Relaxed structures: CaTiO3

In CaTiO3, one O atom in 24 (4-fold site) was replaced by N, F or Se. All runs used one cell of 40 atoms, in which the atoms and the lattice relaxed.

CaTiO3 (Imma), relaxed in r2SCAN+rVV10:
{"group": "Imma", "cell": {"a": 5.407, "b": 7.58, "c": 5.422}, "sites": [["Ca", "4e", 0, 0.25, 0.4883], ["O", "4e", 0, 0.25, 0.9153], ["O", "8g", 0.25, 0.0459, 0.25], ["Ti", "4a", 0, 0, 0]]}

CaTiO3 (Imma), relaxed in PBE0:
{"group": "Imma", "cell": {"a": 5.411, "b": 7.588, "c": 5.414}, "sites": [["Ca", "4e", 0, 0.25, 0.4886], ["O", "4e", 0, 0.25, 0.9186], ["O", "8g", 0.25, 0.044, 0.25], ["Ti", "4a", 0, 0, 0]]}

N substituting for O (4-fold site) in CaTiO3 (Imma), 1 in 24, spin-polarized, relaxed in r2SCAN:
40
Lattice="5.4547 0 5.4563 5.4338 0 -5.4354 -5.4443 7.6018 -0.0104" pbc="T T T"
O 1.353 4.155 -4.082
O 1.353 7.231 -4.082
O 2.73 1.878 -3.17
Ca 0.016 5.731 -2.783
Ti 2.718 0.039 -2.737
Ti 2.701 3.842 -2.72
Ca 5.453 1.942 -2.621
O 2.727 5.697 -2.257
O 1.363 0.335 -1.355
O 4.081 0.292 -1.354
O 6.798 0.335 -1.352
O 1.333 3.429 -1.422
O 4.081 3.471 -1.354
O 6.829 3.429 -1.286
O 5.434 5.697 -0.45
O 0.028 5.671 -0.437
Ca 2.709 1.942 -0.086
Ti 0.011 0.042 0.01
Ti 5.444 0.039 0.03
Ca 8.165 1.912 -0.039
Ti -0.027 3.832 -0.034
Ti 5.46 3.842 0.012
Ca -2.743 5.731 0.055
Ca 2.789 5.712 0.059
O 0.042 1.89 0.484
O 5.432 1.878 0.463
O -1.413 4.142 1.319
N 1.364 4.046 1.364
O 4.14 4.142 1.409
O -1.362 7.247 1.362
O 1.364 7.239 1.364
O 4.089 7.247 1.366
O 2.686 1.89 2.244
Ti 2.716 0.042 2.718
Ca -0.062 5.712 2.669
Ca 5.451 1.912 2.788
Ti 2.755 3.832 2.762
O 2.7 5.671 3.165
O 4.091 0.347 4.092
O 4.091 3.371 4.092

N substituting for O (4-fold site) in CaTiO3 (Imma), 1 in 24, spin-polarized, relaxed in PBEsol:
40
Lattice="5.436 0 5.4359 5.4151 0 -5.4151 -5.4255 7.5708 -0.0104" pbc="T T T"
O 1.349 4.153 -4.067
O 1.349 7.194 -4.067
O 2.729 1.875 -3.171
Ca 0.016 5.702 -2.773
Ti 2.708 0.044 -2.728
Ti 2.694 3.825 -2.71
Ca 5.441 1.938 -2.611
O 2.712 5.677 -2.232
O 1.329 3.405 -1.418
O 4.067 0.291 -1.349
O 1.359 0.352 -1.349
O 6.774 0.352 -1.348
O 6.804 3.405 -1.279
O 4.067 3.45 -1.349
O 5.421 5.677 -0.465
O 0.049 5.652 -0.438
Ca 2.692 1.938 -0.086
Ti 0.009 0.031 0.008
Ti 5.425 0.044 0.031
Ca 8.143 1.902 -0.048
Ti -0.021 3.815 -0.028
Ti 5.439 3.825 0.013
Ca -2.734 5.702 0.055
Ca 2.764 5.68 0.073
O 0.031 1.883 0.491
O 5.404 1.875 0.474
O -1.406 4.146 1.316
N 1.359 4.005 1.359
O 4.124 4.146 1.402
O -1.357 7.204 1.357
O 1.359 7.213 1.359
O 4.075 7.204 1.361
O 2.687 1.883 2.227
Ca -0.046 5.68 2.645
Ti 2.709 0.031 2.71
Ti 2.739 3.815 2.746
Ca 5.426 1.902 2.786
O 2.669 5.652 3.156
O 4.077 0.353 4.077
O 4.077 3.354 4.077

N substituting for O (4-fold site) in CaTiO3 (Imma), 1 in 24, spin-polarized, relaxed in r2SCAN+rVV10:
40
Lattice="5.4404 0 5.4485 5.4205 0 -5.4286 -5.4304 7.5733 -0.01" pbc="T T T"
O 1.35 4.147 -4.076
O 1.35 7.207 -4.076
O 2.72 1.878 -3.169
Ca 0.016 5.704 -2.778
Ti 2.71 0.027 -2.73
Ti 2.695 3.814 -2.72
Ca 5.439 1.928 -2.621
O 2.721 5.683 -2.253
O 1.359 0.339 -1.354
O 4.07 0.302 -1.352
O 6.781 0.339 -1.35
O 1.328 3.421 -1.42
O 4.07 3.461 -1.352
O 6.812 3.421 -1.285
O 5.419 5.683 -0.452
O 0.022 5.658 -0.441
Ca 2.701 1.928 -0.083
Ti 0.011 0.031 0.007
Ti 5.43 0.027 0.026
Ca 8.145 1.899 -0.037
Ti -0.027 3.808 -0.032
Ti 5.446 3.814 0.016
Ca -2.736 5.704 0.053
Ca 2.782 5.684 0.056
O 0.044 1.89 0.486
O 5.421 1.878 0.464
O -1.409 4.132 1.317
N 1.36 4.042 1.362
O 4.129 4.132 1.407
O -1.358 7.224 1.36
O 1.36 7.21 1.362
O 4.078 7.224 1.364
O 2.676 1.89 2.239
Ti 2.709 0.031 2.717
Ca -0.062 5.684 2.668
Ca 5.437 1.899 2.782
Ti 2.748 3.808 2.756
O 2.698 5.658 3.165
O 4.08 0.352 4.086
O 4.08 3.361 4.086

N substituting for O (4-fold site) in CaTiO3 (Imma), 1 in 24, spin-polarized, relaxed in PBE0:
40
Lattice="5.4445 0 5.4393 5.425 0 -5.4199 -5.4347 7.594 -0.0097" pbc="T T T"
O 1.351 4.137 -4.07
O 1.351 7.23 -4.07
O 2.718 1.869 -3.147
Ca 0.016 5.729 -2.776
Ti 2.714 0.042 -2.73
Ti 2.697 3.842 -2.711
Ca 5.445 1.944 -2.616
O 2.727 5.686 -2.266
O 1.36 0.315 -1.351
O 4.074 0.284 -1.35
O 1.331 3.437 -1.418
O 4.074 3.474 -1.35
O 6.787 0.315 -1.349
O 6.817 3.437 -1.283
O 0.016 5.659 -0.424
O 5.42 5.686 -0.434
Ca 2.702 1.944 -0.084
Ti 5.433 0.042 0.03
Ti 0.012 0.051 0.012
Ca 8.148 1.914 -0.036
Ti -0.029 3.835 -0.039
Ti 5.45 3.842 0.011
Ca -2.738 5.729 0.056
Ca 2.79 5.713 0.054
O 5.43 1.869 0.447
O 0.05 1.884 0.47
O -1.412 4.117 1.316
N 1.361 4.044 1.36
O 4.134 4.117 1.404
O 1.361 7.235 1.36
O -1.359 7.252 1.358
O 4.081 7.252 1.362
O 2.672 1.884 2.249
Ti 2.71 0.051 2.708
Ca -0.067 5.713 2.666
Ca 5.444 1.914 2.776
Ti 2.751 3.835 2.758
O 2.706 5.659 3.144
O 4.083 0.335 4.079
O 4.083 3.372 4.079

N substituting for O (4-fold site) in CaTiO3 (Imma), 1 in 24, spin-polarized, relaxed in HSE06:
40
Lattice="5.4456 0 5.44 5.426 0 -5.4205 -5.4358 7.5938 -0.0098" pbc="T T T"
O 1.352 4.137 -4.07
O 1.352 7.231 -4.07
O 2.718 1.869 -3.147
Ca 0.016 5.729 -2.776
Ti 2.714 0.042 -2.73
Ti 2.698 3.841 -2.712
Ca 5.446 1.943 -2.616
O 2.727 5.687 -2.266
O 1.361 0.315 -1.351
O 4.074 0.284 -1.35
O 1.331 3.438 -1.418
O 4.074 3.475 -1.35
O 6.788 0.315 -1.349
O 6.818 3.438 -1.283
O 0.017 5.659 -0.423
O 5.421 5.687 -0.434
Ca 2.703 1.943 -0.084
Ti 0.012 0.05 0.012
Ti 5.435 0.042 0.029
Ca 8.149 1.913 -0.036
Ti -0.029 3.834 -0.038
Ti 5.451 3.841 0.012
Ca -2.738 5.729 0.056
Ca 2.79 5.712 0.054
O 5.43 1.869 0.446
O 0.05 1.885 0.47
O -1.412 4.117 1.316
N 1.361 4.043 1.36
O 4.135 4.117 1.404
O 1.361 7.237 1.36
O -1.359 7.253 1.358
O 4.082 7.253 1.362
O 2.673 1.885 2.25
Ti 2.711 0.05 2.708
Ca -0.067 5.712 2.666
Ca 5.445 1.913 2.776
Ti 2.752 3.834 2.758
O 2.706 5.659 3.143
O 4.084 0.335 4.08
O 4.084 3.374 4.08

F substituting for O (4-fold site) in CaTiO3 (Imma), 1 in 24, relaxed in r2SCAN:
40
Lattice="5.4371 0 5.4461 5.4421 0 -5.451 -5.4396 7.6009 0.0025" pbc="T T T"
O 1.362 4.153 -4.087
O 1.362 7.245 -4.087
O 2.663 1.894 -3.154
Ca 0.017 5.735 -2.814
Ti 2.733 3.802 -2.725
Ca 5.428 1.866 -2.635
O 2.786 5.712 -2.292
O 1.36 0.297 -1.363
O 4.08 0.333 -1.364
O 6.801 0.297 -1.365
O 4.08 3.44 -1.364
O 6.792 3.495 -1.398
O 1.368 3.495 -1.33
O -0.058 5.668 -0.464
O 5.375 5.712 -0.436
Ca 2.732 1.866 -0.093
Ti -0.072 3.77 -0.079
Ti 0.003 0.029 0.007
Ca 8.064 1.854 -0.025
Ti 5.427 3.802 -0.003
Ca 2.8 5.753 0.018
Ti -0.001 7.571 -0.005
Ca -2.735 5.735 0.091
O 5.497 1.894 0.426
O 0.101 1.935 0.488
O -1.328 4.115 1.364
O 4.047 4.115 1.359
F 1.359 4.281 1.362
O 1.359 7.219 1.362
O -1.361 7.307 1.364
O 4.08 7.307 1.359
O 2.617 1.935 2.235
Ti 2.716 0.029 2.716
Ca 5.534 1.854 2.743
Ca -0.082 5.753 2.705
Ti 2.72 7.571 2.728
Ti 2.791 3.77 2.802
O 2.777 5.668 3.187
O 4.078 0.393 4.085
O 4.078 3.345 4.085

F substituting for O (4-fold site) in CaTiO3 (Imma), 1 in 24, relaxed in PBEsol:
40
Lattice="5.4175 0 5.4239 5.424 0 -5.4304 -5.4207 7.5687 0.0033" pbc="T T T"
O 1.358 4.147 -4.071
O 1.358 7.203 -4.071
O 2.649 1.885 -3.153
Ca 0.014 5.709 -2.808
Ti 2.724 3.786 -2.714
Ca 5.412 1.858 -2.619
O 2.783 5.689 -2.272
O 1.356 0.304 -1.358
O 4.066 0.344 -1.359
O 6.777 0.304 -1.36
O 4.066 3.414 -1.359
O 6.769 3.472 -1.392
O 1.363 3.472 -1.327
O -0.065 5.643 -0.474
O 5.35 5.689 -0.446
Ca 2.721 1.858 -0.099
Ti -0.072 3.753 -0.078
Ti 0.004 0.031 0.007
Ca 8.031 1.847 -0.031
Ti 5.409 3.786 -0.004
Ca 2.801 5.733 0.021
Ti -0.002 7.538 -0.004
Ca -2.722 5.709 0.096
O 5.483 1.885 0.434
O 0.105 1.925 0.498
O -1.325 4.105 1.358
O 4.034 4.105 1.354
F 1.354 4.276 1.356
O 1.354 7.177 1.356
O -1.357 7.269 1.359
O 4.066 7.269 1.353
O 2.603 1.925 2.214
Ti 2.705 0.031 2.705
Ca 5.519 1.847 2.736
Ca -0.093 5.733 2.691
Ti 2.71 7.538 2.716
Ti 2.781 3.753 2.79
O 2.774 5.643 3.186
O 4.063 0.402 4.068
O 4.063 3.316 4.068

F substituting for O (4-fold site) in CaTiO3 (Imma), 1 in 24, relaxed in r2SCAN+rVV10:
40
Lattice="5.4188 0 5.4338 5.429 0 -5.444 -5.4239 7.5784 0.0051" pbc="T T T"
O 1.36 4.143 -4.08
O 1.36 7.219 -4.08
O 2.656 1.888 -3.152
Ca 0.017 5.718 -2.807
Ti 2.726 3.792 -2.72
Ca 5.413 1.861 -2.634
O 2.781 5.695 -2.287
O 1.356 0.297 -1.361
O 4.069 0.334 -1.364
O 6.782 0.297 -1.366
O 4.069 3.425 -1.364
O 6.771 3.484 -1.399
O 1.367 3.484 -1.328
O -0.058 5.651 -0.466
O 5.357 5.695 -0.441
Ca 2.725 1.861 -0.093
Ti -0.072 3.759 -0.077
Ti 0.006 0.031 0.005
Ca 8.043 1.85 -0.028
Ti 5.412 3.792 -0.007
Ca 2.788 5.736 0.016
Ti -0.004 7.55 -0.002
Ca -2.726 5.718 0.091
O 5.483 1.888 0.425
O 0.105 1.928 0.491
O -1.324 4.103 1.363
O 4.033 4.103 1.354
F 1.355 4.272 1.358
O 1.355 7.192 1.358
O -1.357 7.284 1.362
O 4.066 7.284 1.354
O 2.605 1.928 2.226
Ti 2.704 0.031 2.712
Ca 5.514 1.85 2.735
Ca -0.079 5.736 2.701
Ti 2.713 7.55 2.719
Ti 2.781 3.759 2.794
O 2.768 5.651 3.183
O 4.064 0.398 4.075
O 4.064 3.33 4.075

F substituting for O (4-fold site) in CaTiO3 (Imma), 1 in 24, relaxed in HSE06:
40
Lattice="5.4316 0 5.4366 5.426 0 -5.431 -5.4288 7.5911 -0.0028" pbc="T T T"
O 1.355 4.131 -4.075
O 1.355 7.251 -4.075
O 2.661 1.89 -3.129
Ca 0.018 5.727 -2.804
Ti 2.724 3.799 -2.714
Ca 5.412 1.864 -2.624
O 2.772 5.703 -2.297
O 1.356 0.287 -1.357
O 4.071 0.319 -1.356
O 6.786 0.287 -1.355
O 4.071 3.452 -1.356
O 6.782 3.498 -1.383
O 1.36 3.498 -1.329
O -0.056 5.66 -0.45
O 5.369 5.703 -0.416
Ca 2.73 1.864 -0.089
Ti -0.075 3.766 -0.081
Ti 0.004 0.033 0.008
Ca 8.047 1.852 -0.01
Ti 5.417 3.799 0.002
Ca 2.802 5.751 0.015
Ti -0.002 7.561 -0.006
Ca -2.734 5.727 0.086
O 5.48 1.89 0.416
O 0.094 1.931 0.475
O -1.329 4.099 1.356
O 4.044 4.099 1.363
F 1.358 4.259 1.359
O 1.358 7.226 1.359
O -1.357 7.306 1.359
O 4.073 7.306 1.36
O 2.622 1.931 2.243
Ti 2.712 0.033 2.71
Ca 5.527 1.852 2.734
Ca -0.086 5.751 2.703
Ti 2.718 7.561 2.724
Ti 2.791 3.766 2.799
O 2.771 5.66 3.168
O 4.074 0.374 4.077
O 4.074 3.357 4.077

Se substituting for O (4-fold site) in CaTiO3 (Imma), 1 in 24, relaxed in r2SCAN (doubtful):
40
Lattice="5.6345 0 5.6301 5.4016 0 -5.3972 -5.518 7.7662 -0.1164" pbc="T T T"
O 1.292 4.181 -4.106
O 1.292 7.427 -4.106
O 2.692 1.865 -3.085
Ca -0.041 5.888 -2.921
Ti 2.747 0.068 -2.686
Ti 2.665 3.949 -2.696
Ca 5.514 2.057 -2.518
O 2.737 5.758 -2.343
O 1.255 3.464 -1.481
O 1.33 0.207 -1.363
O 4.109 0.402 -1.291
O 4.109 3.568 -1.291
O 6.889 0.207 -1.219
O 6.964 3.464 -1.101
O -0.259 5.746 -0.613
Ti -0.236 3.961 -0.218
O 5.482 5.758 -0.239
Ca 2.704 2.057 -0.064
Ca 2.89 6.198 -0.073
Ti 0.027 0.122 0.063
Ti 5.471 0.068 0.103
Ti 5.554 3.949 0.114
Ca -2.776 5.888 0.106
Ca 8.181 1.938 0.215
O 0.02 1.854 0.472
O 5.527 1.865 0.502
O -1.544 4.056 1.148
O -1.349 7.384 1.334
Se 1.409 4.365 1.408
O 1.409 7.494 1.408
O 4.166 7.384 1.481
O 4.362 4.056 1.667
O 2.797 1.854 2.343
Ti 2.79 0.122 2.752
Ca 5.673 1.938 2.832
Ca -0.073 6.198 2.888
Ti 3.054 3.961 3.034
O 3.077 5.746 3.428
O 4.226 0.197 4.223
O 4.226 3.125 4.223

Se substituting for O (4-fold site) in CaTiO3 (Imma), 1 in 24, relaxed in PBEsol:
40
Lattice="5.6025 0 5.5962 5.3933 0 -5.3873 -5.4979 7.712 -0.1045" pbc="T T T"
O 1.296 4.175 -4.093
O 1.296 7.362 -4.093
O 2.662 1.858 -3.084
Ca -0.036 5.844 -2.909
Ti 2.741 0.055 -2.678
Ti 2.664 3.915 -2.692
Ca 5.513 2.046 -2.52
O 2.753 5.725 -2.335
O 1.25 3.447 -1.476
O 1.326 0.2 -1.36
O 4.097 0.413 -1.295
O 4.097 3.529 -1.295
O 6.869 0.2 -1.229
O 6.945 3.447 -1.114
O -0.263 5.717 -0.606
O 5.441 5.725 -0.254
Ti -0.237 3.923 -0.217
Ca 2.681 2.046 -0.069
Ca 2.888 6.154 -0.08
Ti 0.026 0.119 0.061
Ti 5.454 0.055 0.089
Ti 5.531 3.915 0.103
Ca -2.766 5.844 0.111
Ca 8.138 1.922 0.199
O 0.04 1.855 0.477
O 5.533 1.858 0.495
O -1.542 4.021 1.147
O -1.348 7.34 1.332
Se 1.401 4.352 1.399
O 1.401 7.42 1.399
O 4.15 7.34 1.466
O 4.343 4.021 1.651
O 2.761 1.855 2.321
Ti 2.776 0.119 2.737
Ca 5.659 1.922 2.809
Ca -0.087 6.154 2.878
Ti 3.038 3.923 3.015
O 3.065 5.717 3.404
O 4.202 0.209 4.197
O 4.202 3.073 4.197

Se substituting for O (4-fold site) in CaTiO3 (Imma), 1 in 24, relaxed in r2SCAN+rVV10:
40
Lattice="5.6241 0 5.6218 5.3947 0 -5.3923 -5.5094 7.6904 -0.1147" pbc="T T T"
O 1.291 4.126 -4.102
O 1.291 7.386 -4.102
O 2.718 1.859 -3.085
Ca -0.017 5.834 -2.91
Ti 2.743 0.04 -2.68
Ti 2.651 3.892 -2.694
Ca 5.489 2.018 -2.52
O 2.701 5.717 -2.337
O 1.249 3.425 -1.478
O 1.331 0.242 -1.358
O 4.103 0.393 -1.291
O 4.103 3.563 -1.291
O 6.876 0.242 -1.223
O 6.957 3.425 -1.103
O -0.24 5.712 -0.613
Ti -0.242 3.913 -0.21
O 5.506 5.717 -0.245
Ca 2.718 2.018 -0.061
Ca 2.921 6.085 -0.066
Ti 5.464 0.04 0.099
Ti 0.024 0.119 0.055
Ti 5.555 3.892 0.113
Ca -2.795 5.834 0.099
Ca 8.172 1.893 0.215
O -0.024 1.855 0.474
O 5.489 1.859 0.503
O -1.537 4.065 1.153
O -1.349 7.304 1.334
Se 1.406 4.304 1.405
O 1.406 7.421 1.405
O 4.162 7.304 1.477
O 4.349 4.065 1.657
O 2.836 1.855 2.337
Ti 2.788 0.119 2.756
Ca 5.659 1.893 2.826
Ca -0.109 6.085 2.877
Ti 3.054 3.913 3.021
O 3.052 5.712 3.424
O 4.218 0.19 4.216
O 4.218 3.094 4.216

Se substituting for O (4-fold site) in CaTiO3 (Imma), 1 in 24, relaxed in PBE0:
40
Lattice="5.6253 0 5.6162 5.38 0 -5.371 -5.5027 7.8105 -0.1226" pbc="T T T"
O 1.284 4.203 -4.09
O 1.284 7.452 -4.09
O 2.662 1.863 -3.055
Ca -0.063 5.923 -2.914
Ti 2.737 0.097 -2.673
Ti 2.662 3.99 -2.683
Ca 5.5 2.099 -2.51
O 2.747 5.774 -2.346
O 1.254 3.496 -1.474
O 1.326 0.163 -1.358
O 4.096 0.397 -1.281
O 4.096 3.581 -1.281
O 6.867 0.163 -1.205
O 6.938 3.496 -1.089
O -0.279 5.747 -0.604
Ti -0.232 3.989 -0.226
O 5.445 5.774 -0.217
Ca 2.693 2.099 -0.053
Ca 2.859 6.273 -0.074
Ti 0.033 0.126 0.07
Ti 5.456 0.097 0.11
Ti 5.531 3.99 0.12
Ca -2.75 5.923 0.106
Ca 8.153 1.973 0.227
O 0.062 1.841 0.457
O 5.53 1.863 0.492
O -1.536 4.028 1.145
O -1.342 7.443 1.326
Se 1.406 4.411 1.404
O 1.406 7.552 1.404
O 4.155 7.443 1.482
O 4.348 4.028 1.663
O 2.751 1.841 2.351
Ti 2.779 0.126 2.738
Ca 5.665 1.973 2.827
Ca -0.046 6.273 2.882
Ti 3.045 3.989 3.034
O 3.091 5.747 3.412
O 4.219 0.195 4.212
O 4.219 3.148 4.212

Se substituting for O (4-fold site) in CaTiO3 (Imma), 1 in 24, relaxed in HSE06:
40
Lattice="5.6263 0 5.6167 5.3814 0 -5.3721 -5.5038 7.8109 -0.1223" pbc="T T T"
O 1.284 4.204 -4.09
O 1.284 7.452 -4.09
O 2.661 1.863 -3.055
Ca -0.063 5.922 -2.914
Ti 2.737 0.096 -2.673
Ti 2.663 3.99 -2.684
Ca 5.502 2.1 -2.511
O 2.75 5.775 -2.347
O 1.254 3.498 -1.474
O 1.326 0.162 -1.358
O 4.097 0.397 -1.282
O 4.097 3.58 -1.282
O 6.869 0.162 -1.205
O 6.94 3.498 -1.09
O -0.279 5.747 -0.603
Ti -0.231 3.988 -0.227
O 5.445 5.775 -0.217
Ca 2.693 2.1 -0.053
Ca 2.86 6.273 -0.074
Ti 0.033 0.125 0.07
Ti 5.457 0.096 0.109
Ti 5.531 3.99 0.12
Ca -2.75 5.922 0.106
Ca 8.154 1.973 0.226
O 0.064 1.841 0.456
O 5.534 1.863 0.491
O -1.536 4.027 1.146
O -1.343 7.445 1.326
Se 1.407 4.412 1.404
O 1.407 7.552 1.404
O 4.156 7.445 1.482
O 4.349 4.027 1.662
O 2.749 1.841 2.352
Ti 2.78 0.125 2.738
Ca 5.667 1.973 2.826
Ca -0.047 6.273 2.882
Ti 3.044 3.988 3.035
O 3.092 5.747 3.411
O 4.22 0.196 4.213
O 4.22 3.148 4.213
